Mg3SeTe2 (Immm)

Mg3SeTe2 was built from Cd3SeTe2 (Immm; itself made from CdTe by substitution) by replacing Cd by Mg.

The geometry is from PBEsol (VASP, 450 eV cutoff) under symmetry constraints. Values from the machine-learned potential PET-OMat-S follow a separate relaxation.

Computing times, on virtual CPUs of a shared server
Method | k-points | One run
PBEsol (VASP) | 9×9×9 | 2.4 min on 1 CPU
PET-OMat-S | n/a | under 1 s on 1 CPU
One run is the wall time to compute the 6-atom cell from scratch, at fixed geometry with those k-points, plus any analysis of its bands, orbitals and charges, which differs between methods.

Spin-orbit coupling is left out of the properties listed below, though the crystal holds Te.

data_Mg3SeTe2
_symmetry_space_group_name_H-M 'Immm'
_symmetry_Int_Tables_number 71
_cell_length_a 4.062
_cell_length_b 5.766
_cell_length_c 12.245
_cell_angle_alpha 90
_cell_angle_beta 90
_cell_angle_gamma 90
loop_
_atom_site_label
_atom_site_fract_x
_atom_site_fract_y
_atom_site_fract_z
Se1 0 0.5 0
Mg1 0 0 0
Mg2 0 0 0.3492
Te1 0.5 0 0.1691

Mg has 2 Se at 2.74 to 2.88 and 4 Te at 2.89 to 3.00 Å.

At 0 K, PET-OMat-S finds no imaginary vibration in a supercell of 24 atoms.

Property | PBEsol | PET-OMat-S
Band gap (eV) | 0.45 | n/a
Formation energy (eV/atom) | −0.951 | −0.934
Volume per atom (Å³) | 23.90 | 24.74
Bulk modulus (GPa) | n/a | 50
Harmonic-mean hole mass (m_e) | 0.48 | n/a

In PBEsol the gap is direct; the valence edge is mainly Te p; the conduction edge is mainly Mg s.